Relaxed structures from a DFT study of C on Hf's site in HfO2 (Pca21)

They can include metastable forms and reference structures, such as a clean host or a free molecule. Learned potentials proposed many of the starting structures, and made any amorphous part.

A periodic cell (CHf31O64, charge +3, atomic moments summing to 0.9 μB), relaxed in r2SCAN:
96
Lattice="10.4923 0 0 5.2462 -10.0601 0 5.2462 0 -10.1175" pbc="T T T"
Hf 13.389 -6.074 -10.069
C 11.102 -7.708 -9.981
Hf 18.468 -6.226 -10.045
O 5.282 -0.134 -9.14
O 14.513 -9.889 -8.872
O 12.081 -0.057 -8.871
O 17.15 -5.263 -8.831
O 11.887 -5.186 -8.821
O 9.272 -4.828 -8.823
O 14.512 -4.819 -8.842
O 6.608 -0.346 -8.818
O 11.147 -7.789 -8.677
O 11.228 -2.765 -8.419
O 16.376 -7.846 -8.285
O 8.584 -7.236 -8.285
O 13.785 -7.172 -8.282
O 5.925 -2.967 -8.314
O 8.539 -2.151 -8.341
O 13.864 -2.082 -8.272
Hf 7.687 -3.843 -7.595
Hf 12.906 -3.787 -7.558
Hf 10.291 -1.192 -7.576
Hf 13.02 -8.846 -7.533
Hf 18.064 -8.768 -7.455
Hf 15.535 -6.17 -7.526
Hf 10.26 -6.096 -7.498
Hf 5.172 -1.423 -7.332
O 9.05 -9.919 -6.517
O 14.281 -9.834 -6.307
O 6.441 -5.201 -6.294
O 11.639 -5.134 -6.289
O 9.032 -4.838 -6.299
O 14.27 -4.815 -6.301
O 6.44 -0.086 -6.344
O 11.606 -0.141 -6.325
O 12.318 -7.768 -5.938
O 7.006 -2.721 -5.912
O 9.72 -7.229 -5.818
O 12.326 -2.788 -5.814
O 9.716 -2.186 -5.84
O 7.089 -7.869 -5.695
O 14.984 -7.18 -5.742
O 4.453 -2.208 -5.643
Hf 10.642 -8.862 -5.056
Hf 13.211 -1.136 -5.087
Hf 15.834 -8.877 -4.992
Hf 8.031 -6.211 -4.997
Hf 13.244 -6.176 -5.019
Hf 5.395 -3.897 -5.012
Hf 10.633 -3.796 -4.968
Hf 8.035 -1.181 -5.024
O 9.222 -9.859 -3.879
O 14.497 -9.888 -3.766
O 6.626 -5.239 -3.779
O 11.9 -5.193 -3.772
O 9.27 -4.891 -3.786
O 14.515 -4.846 -3.771
O 6.622 -0.202 -3.811
O 11.856 -0.175 -3.841
O 11.214 -7.879 -3.307
O 5.972 -2.873 -3.269
O 8.599 -2.246 -3.328
O 5.947 -7.92 -3.17
O 8.552 -7.233 -3.202
O 13.846 -7.236 -3.214
O 11.193 -2.855 -3.185
O 3.286 -2.156 -3.244
Hf 7.661 -8.998 -2.558
Hf 5.099 -6.202 -2.576
Hf 5.062 -1.177 -2.598
Hf 12.948 -8.948 -2.496
Hf 10.317 -6.24 -2.52
Hf 7.713 -3.871 -2.545
Hf 12.947 -3.858 -2.495
Hf 10.329 -1.123 -2.405
O 1.428 -0.383 -1.355
O 14.167 -10.051 -1.273
O 9.136 -9.823 -1.3
O 9.117 -4.809 -1.266
O 6.382 -0.229 -1.259
O 6.492 -5.292 -1.246
O 11.702 -5.28 -1.249
O 3.859 -5.019 -1.234
O 7.147 -2.915 -0.763
O 4.526 -2.25 -0.822
O 12.435 -7.889 -0.728
O 9.723 -7.214 -0.698
O 1.962 -2.966 -0.656
O 9.783 -2.217 -0.682
O 6.992 -7.9 -0.489
O 4.822 -7.311 -0.5
Hf 2.881 -1.222 -0.135
Hf 10.685 -8.893 0
Hf 5.409 -3.909 -0.019
Hf 10.695 -3.893 -0.018
Hf 7.965 -1.277 -0.031

A periodic cell (CHf31O64, charge +4), relaxed in r2SCAN:
96
Lattice="10.4923 0 0 5.2462 -10.0601 0 5.2462 0 -10.1175" pbc="T T T"
Hf 15.954 -8.836 -10.08
Hf 13.344 -6.078 -10.067
Hf 18.352 -6.166 -10.013
O 11.088 -7.947 -9.898
C 5.809 -0.094 -9.797
O 15.157 -0.188 -9.254
O 6.838 -0.123 -8.959
O 14.684 -9.904 -8.858
O 14.512 -4.785 -8.851
O 11.886 -5.189 -8.825
O 17.108 -5.155 -8.809
O 9.237 -4.803 -8.848
O 12.145 -0.025 -8.807
O 11.301 -7.802 -8.477
O 16.503 -7.729 -8.358
O 8.685 -7.262 -8.442
O 5.985 -2.779 -8.416
O 11.237 -2.768 -8.42
O 13.895 -7.164 -8.313
O 8.638 -2.145 -8.295
O 13.853 -2.13 -8.274
Hf 13.071 -8.822 -7.583
Hf 10.277 -6.084 -7.57
Hf 7.677 -3.788 -7.585
Hf 12.907 -3.78 -7.559
Hf 15.544 -6.12 -7.534
Hf 10.403 -1.16 -7.52
Hf 18.144 -8.707 -7.445
Hf 5.094 -1.346 -7.358
O 9.056 -9.883 -6.471
O 6.458 -0.09 -6.404
O 14.322 -9.809 -6.331
O 6.453 -5.147 -6.299
O 11.644 -5.132 -6.303
O 9.049 -4.792 -6.333
O 14.283 -4.792 -6.309
O 11.65 -0.084 -6.216
O 12.325 -7.768 -5.96
O 9.679 -7.217 -5.905
O 6.987 -2.696 -5.927
O 14.995 -7.152 -5.754
O 12.314 -2.742 -5.835
O 9.721 -2.148 -5.815
O 7.078 -7.798 -5.711
O 4.433 -2.153 -5.659
Hf 10.631 -8.842 -5.12
Hf 13.223 -6.165 -5.054
Hf 8.035 -6.128 -5.053
Hf 8.007 -1.116 -5.107
Hf 15.834 -8.815 -4.958
Hf 5.392 -3.829 -5.024
Hf 10.629 -3.788 -5.016
Hf 13.185 -1.107 -5.007
O 9.209 -9.794 -3.861
O 14.455 -9.859 -3.837
O 6.619 -5.186 -3.798
O 11.891 -5.187 -3.779
O 9.264 -4.852 -3.804
O 14.484 -4.779 -3.792
O 6.587 -0.183 -3.843
O 11.855 -0.156 -3.615
O 11.183 -7.831 -3.375
O 8.561 -2.22 -3.39
O 8.542 -7.189 -3.283
O 13.856 -7.219 -3.287
O 5.948 -2.846 -3.261
O 3.273 -2.147 -3.251
O 11.193 -2.84 -3.235
O 5.929 -7.869 -3.105
Hf 5.08 -6.109 -2.661
Hf 12.888 -8.887 -2.562
Hf 5.028 -1.147 -2.597
Hf 7.719 -8.823 -2.53
Hf 10.309 -6.195 -2.547
Hf 7.7 -3.824 -2.527
Hf 12.909 -3.838 -2.52
Hf 10.156 -1.174 -2.533
O 8.801 -0.017 -1.418
O 8.921 -9.961 -1.306
O 6.442 -5.32 -1.254
O 9.065 -4.857 -1.282
O 3.843 -5.178 -1.231
O 11.639 -5.218 -1.241
O 6.279 -0.169 -1.238
O 0.923 -0.293 -0.911
O 12.449 -7.834 -0.793
O 9.66 -7.291 -0.805
O 4.535 -2.322 -0.844
O 9.675 -2.285 -0.841
O 1.933 -2.893 -0.716
O 7.135 -2.9 -0.749
O 7.165 -7.913 -0.437
Hf 5.435 -3.925 -0.005
Hf 10.626 -3.825 -0.034
Hf 2.993 -1.337 -0.008
Hf 7.991 -1.225 -0.014

A periodic cell (CHf31O64, charge +2), relaxed in r2SCAN:
96
Lattice="10.4923 0 0 5.2462 -10.0601 0 5.2462 0 -10.1175" pbc="T T T"
Hf 18.443 -6.238 -10.057
Hf 13.375 -6.089 -10.082
C 11.078 -7.738 -10.005
O 14.542 -9.904 -8.876
O 11.872 -0.158 -8.928
O 11.827 -5.302 -8.822
O 17.104 -5.275 -8.847
O 9.247 -4.879 -8.845
O 14.432 -4.758 -8.83
O 14.393 -0.314 -8.76
O 11.092 -7.875 -8.712
O 6.765 -0.298 -8.711
O 11.333 -2.84 -8.401
O 16.418 -7.891 -8.299
O 8.567 -7.278 -8.299
O 13.8 -7.202 -8.33
O 5.911 -2.926 -8.322
O 8.64 -2.258 -8.332
O 13.844 -1.631 -8.246
Hf 13.018 -8.956 -7.608
Hf 18.133 -8.931 -7.565
Hf 7.678 -3.874 -7.598
Hf 10.325 -1.218 -7.635
Hf 10.213 -6.181 -7.534
Hf 15.536 -6.235 -7.547
Hf 12.812 -4.005 -7.487
Hf 5.328 -1.218 -7.484
O 14.347 -9.897 -6.361
O 11.709 -0.226 -6.374
O 9.145 -9.838 -6.335
O 6.413 -5.232 -6.313
O 11.628 -5.182 -6.315
O 9.018 -4.889 -6.331
O 14.262 -4.905 -6.291
O 6.518 -0.133 -6.249
O 12.325 -7.813 -5.946
O 7.104 -2.805 -5.872
O 7.14 -7.924 -5.793
O 9.756 -7.216 -5.79
O 15.01 -7.245 -5.766
O 12.384 -2.861 -5.814
O 4.529 -2.217 -5.801
O 9.784 -2.203 -5.823
Hf 15.907 -8.941 -5.068
Hf 5.394 -3.881 -5.055
Hf 13.308 -1.185 -5.116
Hf 10.648 -8.89 -5.042
Hf 8.016 -6.266 -5.029
Hf 13.27 -6.27 -5.004
Hf 10.637 -3.81 -4.96
Hf 8.069 -1.199 -5.041
O 11.901 -0.215 -3.879
O 9.253 -9.905 -3.801
O 14.531 -9.9 -3.827
O 6.646 -5.254 -3.794
O 11.924 -5.218 -3.789
O 9.275 -4.906 -3.804
O 14.548 -4.875 -3.782
O 6.648 -0.219 -3.794
O 11.219 -7.875 -3.299
O 5.963 -2.885 -3.288
O 8.603 -2.253 -3.323
O 3.32 -2.224 -3.309
O 5.968 -7.931 -3.244
O 8.557 -7.261 -3.22
O 13.86 -7.246 -3.225
O 11.199 -2.884 -3.193
Hf 7.659 -9.03 -2.573
Hf 5.128 -6.217 -2.596
Hf 7.703 -3.878 -2.561
Hf 5.04 -1.224 -2.559
Hf 12.942 -8.939 -2.546
Hf 10.307 -6.237 -2.535
Hf 12.957 -3.886 -2.496
Hf 10.33 -1.143 -2.435
O 14.181 -10.019 -1.372
O 1.369 -0.359 -1.365
O 9.082 -9.842 -1.258
O 6.474 -5.285 -1.256
O 11.688 -5.277 -1.26
O 3.842 -5.037 -1.251
O 9.105 -4.824 -1.278
O 6.374 -0.203 -1.301
O 7.117 -2.923 -0.787
O 4.495 -2.251 -0.791
O 12.435 -7.914 -0.731
O 9.713 -7.206 -0.713
O 1.932 -2.947 -0.675
O 9.726 -2.226 -0.714
O 6.978 -7.879 -0.515
O 4.806 -7.33 -0.536
Hf 7.916 -1.185 -0.174
Hf 10.64 -8.907 -0.013
Hf 5.386 -3.896 -0.022
Hf 10.673 -3.856 -0.035
Hf 2.745 -1.159 -0.02

A periodic cell (CHf31O64, charge +2), relaxed in r2SCAN:
96
Lattice="10.4923 0 0 5.2462 -10.0601 0 5.2462 0 -10.1175" pbc="T T T"
Hf 13.277 -6.138 -10.086
Hf 18.321 -6.135 -10.028
C 10.834 -8.979 -9.09
O 11.864 -9.97 -8.92
O 14.585 -9.86 -8.864
O 9.64 -9.622 -8.903
O 9.209 -4.756 -8.852
O 14.456 -4.797 -8.862
O 12.047 -0.073 -8.895
O 11.825 -5.24 -8.834
O 17.069 -5.151 -8.81
O 16.456 -7.784 -8.358
O 8.614 -7.152 -8.386
O 11.194 -2.815 -8.41
O 13.776 -7.148 -8.274
O 5.942 -2.794 -8.336
O 8.509 -2.067 -8.285
O 13.815 -2.062 -8.315
O 11.133 -8.026 -8.116
Hf 18.185 -8.787 -7.576
Hf 7.679 -3.776 -7.574
Hf 12.903 -3.797 -7.587
Hf 10.335 -1.172 -7.592
Hf 13.069 -8.844 -7.498
Hf 15.527 -6.154 -7.55
Hf 10.25 -6.109 -7.548
Hf 5.071 -1.196 -7.536
O 9.057 -9.851 -6.38
O 6.488 -0.176 -6.357
O 11.685 -0.136 -6.375
O 14.363 -9.862 -6.311
O 6.426 -5.177 -6.321
O 11.671 -5.17 -6.308
O 9.052 -4.838 -6.333
O 14.282 -4.799 -6.325
O 12.421 -7.868 -5.751
O 7.132 -7.843 -5.816
O 9.759 -7.196 -5.796
O 15.018 -7.169 -5.772
O 7.137 -2.828 -5.785
O 12.371 -2.805 -5.831
O 9.777 -2.183 -5.837
O 4.524 -2.139 -5.795
Hf 10.664 -8.878 -5.079
Hf 15.898 -8.874 -5.057
Hf 5.4 -3.816 -5.075
Hf 8.055 -1.171 -5.055
Hf 13.255 -1.139 -5.092
Hf 8.037 -6.208 -5.043
Hf 13.261 -6.168 -5.034
Hf 10.656 -3.816 -5.004
O 11.882 -0.149 -3.877
O 9.252 -9.866 -3.831
O 14.52 -9.861 -3.827
O 6.64 -5.205 -3.817
O 11.91 -5.205 -3.766
O 9.276 -4.87 -3.803
O 14.521 -4.801 -3.805
O 6.638 -0.203 -3.821
O 11.171 -7.89 -3.272
O 5.945 -2.865 -3.259
O 3.306 -2.183 -3.307
O 8.603 -2.226 -3.326
O 5.953 -7.891 -3.216
O 8.526 -7.222 -3.236
O 13.864 -7.206 -3.238
O 11.209 -2.855 -3.219
Hf 5.115 -6.145 -2.687
Hf 12.945 -8.903 -2.561
Hf 7.705 -3.839 -2.563
Hf 5.053 -1.168 -2.576
Hf 7.66 -8.986 -2.535
Hf 10.268 -6.239 -2.533
Hf 12.919 -3.829 -2.499
Hf 10.309 -1.111 -2.468
O 14.149 -10.038 -1.388
O 1.431 -0.46 -1.419
O 9.123 -9.849 -1.274
O 6.419 -5.323 -1.258
O 9.034 -4.834 -1.269
O 6.384 -0.205 -1.272
O 3.847 -5.178 -1.239
O 11.611 -5.237 -1.242
O 12.469 -7.852 -0.756
O 7.127 -2.893 -0.764
O 4.462 -2.263 -0.817
O 9.66 -7.237 -0.717
O 9.769 -2.186 -0.732
O 1.966 -2.979 -0.645
O 7.057 -8.012 -0.546
O 5.643 -8.345 -0.264
Hf 2.811 -1.167 -0.07
Hf 7.991 -1.213 -0.081
Hf 10.686 -8.88 -0.017
Hf 5.381 -3.897 -0.03
Hf 10.623 -3.828 -0.012

A periodic cell (CHf31O64, charge -4), relaxed in r2SCAN:
96
Lattice="10.4923 0 0 5.2462 -10.0601 0 5.2462 0 -10.1175" pbc="T T T"
Hf 18.585 -6.243 -10.078
Hf 15.921 -3.879 -10.097
Hf 10.625 -3.824 -10.08
Hf 13.264 -6.151 -10.039
O 19.643 -9.964 -8.867
O 14.496 -9.906 -8.931
O 11.815 -0.25 -8.922
O 11.874 -5.257 -8.764
O 17.175 -5.293 -8.836
O 9.271 -4.851 -8.825
O 14.524 -4.9 -8.842
O 6.685 -0.351 -8.768
O 16.414 -7.94 -8.344
O 8.59 -7.216 -8.305
O 5.923 -2.933 -8.275
O 11.192 -2.887 -8.28
O 13.826 -2.27 -8.331
O 8.594 -2.244 -8.297
O 13.785 -7.218 -8.242
Hf 18.221 -8.962 -7.717
Hf 12.836 -8.936 -7.65
Hf 5.065 -1.123 -7.681
Hf 15.559 -6.261 -7.574
Hf 7.683 -3.892 -7.559
Hf 10.279 -1.195 -7.645
O 11.088 -8.012 -7.513
Hf 12.927 -3.861 -7.521
Hf 10.251 -6.233 -7.436
O 9.089 -9.868 -6.381
O 14.316 -9.898 -6.426
O 11.734 -0.254 -6.401
O 6.393 -5.236 -6.275
O 9.017 -4.883 -6.276
O 14.301 -4.867 -6.318
O 6.476 -0.267 -6.299
O 11.674 -5.248 -6.232
O 17.689 -7.92 -5.969
O 15.021 -7.221 -5.829
O 7.169 -2.867 -5.77
O 4.509 -2.188 -5.821
O 9.799 -2.186 -5.793
O 12.407 -2.873 -5.735
O 12.561 -7.99 -5.466
O 9.718 -7.128 -5.526
Hf 15.94 -8.92 -5.201
Hf 10.703 -8.86 -5.145
Hf 8.044 -1.159 -5.085
Hf 13.333 -6.216 -4.981
Hf 10.636 -3.86 -4.993
Hf 5.406 -3.817 -5.048
Hf 13.317 -1.134 -5.05
Hf 7.9 -6.361 -4.89
O 9.401 -9.963 -3.942
O 14.571 -9.831 -3.887
O 14.543 -4.81 -3.802
O 6.707 -0.194 -3.8
O 11.882 -0.073 -3.845
O 6.097 -7.626 -3.74
O 11.926 -5.234 -3.741
O 6.689 -5.099 -3.724
O 9.286 -4.862 -3.75
O 5.942 -2.79 -3.256
O 3.297 -2.175 -3.255
O 8.598 -2.197 -3.321
O 11.161 -7.907 -3.177
O 11.19 -2.872 -3.215
O 8.509 -7.196 -3.066
O 13.923 -7.177 -3.127
Hf 12.949 -8.885 -2.575
Hf 5.042 -1.107 -2.558
Hf 5.215 -6.221 -2.481
Hf 10.284 -6.23 -2.499
Hf 12.95 -3.866 -2.494
Hf 7.714 -3.788 -2.485
Hf 10.313 -1.128 -2.494
Hf 7.279 -8.765 -2.307
O 8.908 -0.004 -1.452
O 1.374 -0.516 -1.387
O 9.024 -9.773 -1.326
O 3.846 -4.887 -1.255
O 6.376 -0.15 -1.301
O 11.69 -5.271 -1.238
O 6.46 -5.111 -1.189
O 9.073 -4.818 -1.24
C 5.934 -7.821 -1.043
O 12.461 -7.911 -0.691
O 9.734 -7.176 -0.65
O 7.129 -2.813 -0.706
O 4.507 -2.163 -0.733
O 9.787 -2.23 -0.725
O 4.779 -7.193 -0.615
O 1.954 -2.979 -0.638
Hf 10.604 -8.905 -0.055
O 7.019 -7.946 -0.099
Hf 2.731 -1.141 -0.042
Hf 8.062 -1.137 -0.013

A periodic cell (CHf31O64, charge -4), relaxed in r2SCAN:
96
Lattice="10.4923 0 0 5.2462 -10.0601 0 5.2462 0 -10.1175" pbc="T T T"
Hf 13.092 -6.318 -10.081
Hf 15.869 -3.911 -10.1
Hf 10.636 -3.817 -10.087
Hf 18.679 -6.272 -9.974
C 10.62 -6.905 -9.821
O 14.481 -9.861 -8.918
O 17.136 -5.278 -8.877
O 11.815 -0.226 -8.91
O 19.601 -9.909 -8.84
O 11.91 -5.071 -8.812
O 14.521 -4.888 -8.829
O 9.186 -4.675 -8.817
O 6.664 -0.277 -8.811
O 16.386 -7.94 -8.284
O 13.695 -7.234 -8.274
O 5.922 -2.888 -8.292
O 11.194 -2.816 -8.294
O 13.842 -2.223 -8.348
O 8.548 -2.142 -8.256
O 8.469 -7.149 -8.118
Hf 5.066 -1.079 -7.702
Hf 12.861 -8.97 -7.591
Hf 18.185 -8.962 -7.641
O 11.08 -8.073 -7.575
Hf 10.316 -6.24 -7.601
Hf 15.542 -6.23 -7.605
Hf 7.667 -3.848 -7.605
Hf 12.969 -3.837 -7.566
Hf 10.274 -1.163 -7.639
O 14.334 -9.886 -6.371
O 11.726 -0.222 -6.401
O 9.096 -9.873 -6.337
O 11.721 -5.264 -6.299
O 6.427 -5.229 -6.347
O 14.322 -4.854 -6.315
O 9.081 -4.845 -6.32
O 6.48 -0.289 -6.293
O 7.178 -7.928 -5.785
O 15.047 -7.194 -5.779
O 12.408 -2.879 -5.759
O 4.529 -2.194 -5.826
O 9.806 -2.178 -5.774
O 7.177 -2.902 -5.743
O 9.801 -7.123 -5.618
O 12.547 -8.006 -5.519
Hf 10.695 -8.858 -5.133
Hf 15.922 -8.918 -5.122
Hf 8.052 -6.243 -5.059
Hf 5.412 -3.839 -5.085
Hf 8.052 -1.191 -5.061
Hf 13.307 -1.188 -5.073
Hf 13.292 -6.217 -5.026
Hf 10.661 -3.878 -5.039
O 9.306 -9.909 -3.852
O 14.529 -9.868 -3.858
O 11.865 -0.211 -3.911
O 6.665 -5.228 -3.793
O 11.924 -5.229 -3.782
O 14.553 -4.856 -3.803
O 9.281 -4.838 -3.775
O 6.66 -0.22 -3.794
O 5.948 -7.89 -3.362
O 8.571 -7.222 -3.287
O 5.928 -2.87 -3.265
O 3.317 -2.2 -3.265
O 8.57 -2.213 -3.289
O 11.17 -7.915 -3.186
O 13.852 -7.185 -3.167
O 11.191 -2.881 -3.227
Hf 7.67 -8.936 -2.554
Hf 12.946 -8.907 -2.551
Hf 5.136 -6.206 -2.617
Hf 10.266 -6.239 -2.491
Hf 12.912 -3.875 -2.461
Hf 7.697 -3.848 -2.507
Hf 5.072 -1.162 -2.546
Hf 10.329 -1.137 -2.493
O 14.195 -10.043 -1.423
O 1.393 -0.419 -1.433
O 9.134 -9.865 -1.315
O 6.369 -5.184 -1.267
O 11.624 -5.187 -1.297
O 6.419 -0.169 -1.291
O 3.828 -4.948 -1.249
O 8.973 -4.891 -1.245
O 7.361 -7.889 -0.971
O 12.487 -7.911 -0.656
O 4.718 -7.326 -0.738
O 9.835 -7.169 -0.659
O 7.124 -2.828 -0.745
O 4.499 -2.183 -0.741
O 9.785 -2.231 -0.733
O 1.94 -2.939 -0.642
Hf 10.644 -8.887 -0.035
Hf 2.715 -1.116 -0.042
Hf 8.057 -1.125 -0.02

A periodic cell (CHf31O64, charge -4, atomic moments summing to 1.3 μB), relaxed in r2SCAN:
96
Lattice="10.4923 0 0 5.2462 -10.0601 0 5.2462 0 -10.1175" pbc="T T T"
Hf 13.187 -6.26 -10.112
Hf 18.544 -6.2 -10.05
Hf 10.635 -3.909 -10.094
Hf 15.881 -3.887 -10.098
C 10.466 -6.84 -9.844
O 14.498 -9.877 -8.909
O 17.115 -5.263 -8.859
O 11.82 -0.228 -8.907
O 19.604 -9.916 -8.842
O 11.958 -5.112 -8.813
O 14.538 -4.891 -8.838
O 9.155 -4.687 -8.836
O 6.68 -0.267 -8.807
O 13.845 -2.232 -8.351
O 16.387 -7.934 -8.293
O 13.697 -7.239 -8.281
O 5.929 -2.878 -8.296
O 11.191 -2.853 -8.291
O 8.461 -7.145 -8.183
O 8.55 -2.144 -8.248
Hf 18.197 -8.953 -7.657
Hf 5.073 -1.07 -7.705
Hf 12.885 -8.985 -7.58
Hf 10.313 -6.312 -7.623
Hf 15.539 -6.234 -7.593
Hf 7.677 -3.85 -7.592
Hf 12.969 -3.838 -7.562
Hf 10.29 -1.186 -7.637
O 11.076 -8.137 -7.437
O 14.352 -9.892 -6.369
O 11.736 -0.225 -6.395
O 9.098 -9.871 -6.341
O 11.714 -5.287 -6.302
O 6.427 -5.229 -6.35
O 9.082 -4.857 -6.332
O 14.322 -4.861 -6.323
O 6.503 -0.32 -6.287
O 7.178 -7.92 -5.796
O 15.053 -7.193 -5.774
O 4.527 -2.192 -5.83
O 9.81 -2.188 -5.778
O 7.188 -2.911 -5.733
O 12.411 -2.886 -5.75
O 9.782 -7.123 -5.597
O 12.584 -8.027 -5.482
Hf 10.711 -8.855 -5.159
Hf 15.935 -8.919 -5.116
Hf 8.041 -6.234 -5.058
Hf 10.658 -3.892 -5.058
Hf 5.413 -3.837 -5.09
Hf 8.059 -1.191 -5.055
Hf 13.314 -1.171 -5.071
Hf 13.286 -6.22 -5.027
O 14.54 -9.863 -3.856
O 11.881 -0.19 -3.893
O 9.308 -9.899 -3.846
O 6.655 -5.214 -3.814
O 11.912 -5.228 -3.775
O 9.278 -4.838 -3.785
O 14.539 -4.842 -3.814
O 6.665 -0.218 -3.789
O 5.951 -7.883 -3.345
O 5.93 -2.861 -3.272
O 3.318 -2.189 -3.265
O 8.579 -2.204 -3.285
O 11.167 -7.912 -3.194
O 8.557 -7.201 -3.242
O 13.839 -7.172 -3.176
O 11.186 -2.881 -3.222
Hf 12.949 -8.904 -2.556
Hf 5.112 -6.204 -2.606
Hf 7.648 -8.912 -2.504
Hf 10.282 -6.236 -2.514
Hf 12.918 -3.854 -2.489
Hf 7.693 -3.844 -2.523
Hf 5.072 -1.163 -2.539
Hf 10.331 -1.13 -2.484
O 14.177 -10.055 -1.428
O 1.396 -0.411 -1.416
O 9.125 -9.854 -1.298
O 6.43 -5.185 -1.317
O 11.678 -5.232 -1.263
O 3.829 -4.916 -1.277
O 9.03 -4.86 -1.257
O 6.409 -0.166 -1.286
O 7.31 -7.852 -0.883
O 4.63 -7.316 -0.796
O 12.458 -7.902 -0.673
O 9.831 -7.161 -0.665
O 1.939 -2.944 -0.651
O 7.133 -2.844 -0.745
O 4.509 -2.205 -0.733
O 9.797 -2.216 -0.722
Hf 10.641 -8.894 -0.029
Hf 2.732 -1.13 -0.032
Hf 8.05 -1.139 -0.022

A periodic cell (CHf63O128), relaxed in r2SCAN:
192
Lattice="0 10.0601 10.1175 0 10.0601 -10.1175 -10.4923 10.0601 0" pbc="T T T"
O -6.443 15.266 -8.856
O -1.337 10.213 -8.792
O -3.838 14.919 -8.847
O -9.015 19.876 -8.762
O -7.129 17.922 -8.291
O -1.928 12.973 -8.242
Hf -0.168 8.956 -7.658
Hf -2.765 11.2 -7.624
Hf -5.425 13.911 -7.573
Hf -8.044 16.275 -7.586
O -1.396 10.279 -6.295
O -4.05 14.911 -6.321
O -6.669 15.271 -6.317
O -9.29 19.969 -6.31
O -8.655 22.369 -5.939
O -0.7 7.907 -5.782
O -3.335 12.229 -5.761
O -5.954 12.914 -5.765
O -0.717 12.926 -5.8
O -8.567 17.264 -5.763
O -3.341 17.276 -5.786
O -5.95 17.957 -5.764
Hf -2.432 8.881 -5.062
Hf -5.051 11.231 -5.064
Hf -10.326 16.297 -5.081
Hf -7.703 18.948 -5.054
Hf -10.331 21.295 -5.058
Hf -7.693 13.902 -5.045
Hf -2.474 13.904 -5.045
Hf -5.081 16.269 -5.048
O -1.188 5.234 -3.791
O -3.832 9.872 -3.802
O -1.206 10.243 -3.783
O -6.466 10.251 -3.795
O -9.084 14.899 -3.793
O -3.835 14.906 -3.792
O -6.461 15.274 -3.79
O -1.202 15.257 -3.794
O -9.075 19.945 -3.798
O -3.824 19.923 -3.798
O -6.448 20.309 -3.805
O -9.064 24.981 -3.781
O -1.916 12.904 -3.256
O -1.891 17.904 -3.311
O -9.773 22.316 -3.282
O -7.166 22.966 -3.281
O -1.916 7.873 -3.246
O -4.543 12.232 -3.244
O -7.18 12.917 -3.201
O -9.778 17.26 -3.247
O -4.548 17.263 -3.242
O -7.168 17.954 -3.245
Hf -0.112 3.889 -2.602
Hf -8.057 11.134 -2.572
Hf -2.781 6.187 -2.495
Hf -5.414 8.883 -2.522
Hf -0.177 8.879 -2.531
Hf -2.796 11.228 -2.526
Hf -5.423 13.912 -2.528
Hf -0.169 13.922 -2.52
Hf -8.033 16.277 -2.536
Hf -2.785 16.276 -2.525
Hf -5.412 18.957 -2.522
Hf -8.044 21.299 -2.526
O -1.543 20.164 -1.379
O -4.024 9.86 -1.267
O -1.417 10.231 -1.268
O -6.62 10.325 -1.255
O -9.242 14.87 -1.256
O -4.033 14.89 -1.257
O -6.611 15.342 -1.266
O -1.418 15.273 -1.265
O -9.3 19.927 -1.272
O -4.099 19.988 -1.275
O -6.69 20.307 -1.275
O -9.287 24.952 -1.257
O -1.392 5.064 -1.245
O -3.314 7.18 -0.705
O -0.719 7.841 -0.742
O -5.951 7.907 -0.736
O -3.347 12.238 -0.724
O -6.01 12.929 -0.708
O -0.719 12.902 -0.733
O -8.571 17.252 -0.721
O -3.324 17.285 -0.739
O -0.684 17.933 -0.699
O -5.949 17.97 -0.705
O -8.579 22.296 -0.727
O -3.249 22.304 -0.701
O -5.95 22.973 -0.742
O -8.541 27.276 -0.666
O -0.425 2.774 -0.519
O -8.753 12.27 -0.507
Hf -5.101 6.221 -0.006
Hf -7.748 8.933 -0.006
Hf -2.455 8.885 -0.001
Hf -5.067 11.231 -0.007
Hf -2.448 13.921 0.008
Hf -10.298 16.262 0.007
Hf -5.017 16.306 -0.005
Hf -7.7 18.952 -0.004
Hf -2.417 18.999 0.028
Hf -10.322 21.296 -0.002
Hf -5.087 21.3 0.005
Hf -7.698 23.982 0.003
Hf -10.311 26.328 0.029
Hf -2.509 3.86 0.095
C -9.89 12.437 0.126
Hf -7.575 14.056 0.054
O -1.212 10.246 1.247
O -9.081 19.937 1.245
O -3.895 19.919 1.25
O -6.474 20.321 1.25
O -1.211 5.253 1.279
O -3.832 9.878 1.252
O -6.435 10.247 1.264
O -9.072 14.919 1.291
O -3.824 14.905 1.274
O -1.196 15.247 1.268
O -6.44 15.3 1.27
O -9.065 24.945 1.277
O -9.856 12.356 1.42
O -4.534 7.21 1.8
O -1.923 7.901 1.807
O -4.546 12.239 1.814
O -7.175 12.918 1.795
O -1.915 12.904 1.815
O -9.787 17.279 1.789
O -4.536 17.261 1.82
O -1.888 17.889 1.803
O -7.169 17.96 1.816
O -9.788 22.29 1.808
O -4.518 22.316 1.785
O -7.155 22.972 1.805
O -9.784 27.312 1.83
Hf -2.815 6.241 2.544
Hf -5.421 8.874 2.531
Hf -0.174 8.902 2.515
Hf -7.996 11.167 2.504
Hf -2.801 11.233 2.53
Hf -0.165 13.914 2.542
Hf -2.784 16.265 2.541
Hf -5.41 18.956 2.513
Hf -8.042 21.293 2.519
Hf -0.232 3.962 2.609
Hf -5.417 13.907 2.557
Hf -8.055 16.3 2.567
O -1.438 5.23 3.8
O -4.045 9.886 3.789
O -6.676 10.247 3.78
O -1.407 10.257 3.773
O -4.054 14.89 3.819
O -9.324 14.967 3.824
O -6.686 15.268 3.793
O -1.423 15.27 3.804
O -9.278 19.94 3.756
O -4.013 19.925 3.778
O -6.641 20.313 3.781
O -9.292 24.967 3.804
O -0.704 7.892 4.305
O -3.321 12.241 4.346
O -5.973 12.9 4.336
O -8.578 17.29 4.345
O -5.94 17.941 4.331
O -8.569 22.297 4.328
O -0.699 12.928 4.365
O -3.321 17.257 4.352
Hf -7.675 18.953 5.042
Hf -10.318 21.285 5.041
Hf -2.43 8.889 5.067
Hf -5.061 11.239 5.072
Hf -7.718 13.918 5.055
Hf -2.442 13.912 5.085
Hf -10.33 16.32 5.128
Hf -5.065 16.27 5.079
O -9.07 19.956 6.24
O -1.194 10.259 6.289
O -3.806 14.907 6.344
O -6.442 15.271 6.317
O -4.529 12.249 6.855
O -1.863 12.924 6.923
O -9.777 17.283 6.901
O -4.524 17.256 6.891
O -7.148 17.948 6.85
O -9.759 22.287 6.886
Hf -2.775 11.213 7.589
Hf -5.416 13.919 7.585
Hf -8.043 16.285 7.614
Hf -0.164 8.947 7.679
O -9.092 19.799 8.731
O -6.661 15.274 8.849
O -4.054 14.905 8.869
